Monoclinic HgPbZnCdS4 from first principles

HgPbZnCdS4 was built from HgZnS2 (Cm) by making a 1 + 1 superlattice of Zn and Cd (100) planes (on the ordered crystal's own axes), then replacing 50% of the Hg by Mg in an ordered pattern, then replacing Mg by Pb.

We optimised the atoms and lattice with plane-wave HSE06 in VASP, keeping the symmetry. For comparison we relaxed it with r2SCAN (VASP) and the machine-learned potential PET-OMAD-S.

Computing times, on virtual CPUs of a shared Intel Xeon server
Method | k-points | One run
HSE06 (VASP) | 4×4×3 | not given
r2SCAN (VASP) | 7×7×4 | not given
GLLB-SC (GPAW) | 7×7×4 | 2.5 min on 4 CPUs
DD-RSH-CAM (VASP) | 4×4×2 | not given
PET-OMAD-S | n/a | under 1 s on 1 CPU
One run is the wall time to compute the 8-atom cell from scratch, at fixed geometry with those k-points, plus any analysis of its bands, orbitals and charges, which differs between methods. One run of DD-RSH-CAM (VASP) leaves out the run for its permittivity. Semilocal runs correct the energies, forces and stresses of HSE06 (VASP) for a coarse k-mesh, and a single run's time leaves them out.

A machine-learned potential finds that this structure, once disturbed, distorts and gains at least 10 meV per atom. Spin-orbit coupling is left out of the properties listed below, though the crystal holds Hg and Pb. The formation energy's elemental references include the S8 molecule. The HSE06 k-mesh is coarse, which can put its gap about 0.05 eV off.

Band gap (eV): HSE06 gives 2.04, r2SCAN gives 1.53
Formation energy (eV/atom): HSE06 gives −0.517, r2SCAN gives −0.565, PET-OMAD-S gives −0.454
Volume per atom (Å³): HSE06 gives 25.72, r2SCAN gives 25.41, PET-OMAD-S gives 24.65
Harmonic-mean electron mass (m_e): HSE06 gives 0.376, r2SCAN gives 0.339
Harmonic-mean hole mass (m_e): r2SCAN gives 1.18

In HSE06 the gap is indirect; the conduction edge is mainly Hg s, S p and S s.

At 0 K, PET-OMAD-S finds it unstable against strain.

The crystal is monoclinic (Cm). Its primitive cell in extended XYZ format, in Å:
8
Lattice="0 4.0854 0 0.8142 -2.0427 7.1516 7.0086 0 -0.2903" pbc="T T T"
S 6.583 0 2.773
S 2.281 0 5.808
S 3.468 2.043 2.369
S 5.669 2.043 5.888
Cd 4.564 0 6.95
Zn 5.624 2.043 3.488
Pb 0.348 0 0.063
Hg 2.103 0 3.212